Relaxed structures: MgZrO3

In MgZrO3, every Mg atom was replaced by Ca, Sr or Ba. Each began in the structure of MgZrO3, and the atoms and the lattice relaxed within its symmetry.

CaZrO3 (R3c), relaxed in SG4 (VASP):
{"group": "R3c", "cell": {"a": 5.636, "c": 14.289}, "sites": [["Ca", "6a", 0, 0, 0.4839], ["O", "18b", 0.0757, 0.3486, 0.2788], ["Zr", "6a", 0, 0, 0.2096]]}

SrZrO3 (R3c), relaxed in SG4 (VASP):
{"group": "R3c", "cell": {"a": 5.816, "c": 14.124}, "sites": [["O", "18b", 0.0002, 0.4319, 0.0441], ["Sr", "6a", 0, 0, 0.0436], ["Zr", "6a", 0, 0, 0.2939]]}

BaZrO3 (R-3c), relaxed in PBEsol (VASP):
{"group": "R-3c", "cell": {"a": 5.914, "c": 14.452}, "sites": [["Ba", "6a", 0, 0, 0.25], ["O", "18e", 0, 0.473, 0.75], ["Zr", "6b", 0, 0, 0]]}

BaZrO3 (R-3c), relaxed in SG4 (VASP):
{"group": "R-3c", "cell": {"a": 5.913, "c": 14.455}, "sites": [["Ba", "6a", 0, 0, 0.25], ["O", "18e", 0, 0.475, 0.75], ["Zr", "6b", 0, 0, 0]]}

BaZrO3 (R-3c), relaxed in LDA (ABINIT):
{"group": "R-3c", "cell": {"a": 5.869, "c": 14.337}, "sites": [["Ba", "6a", 0, 0, 0.25], ["O", "18e", 0, 0.4738, 0.75], ["Zr", "6b", 0, 0, 0]]}
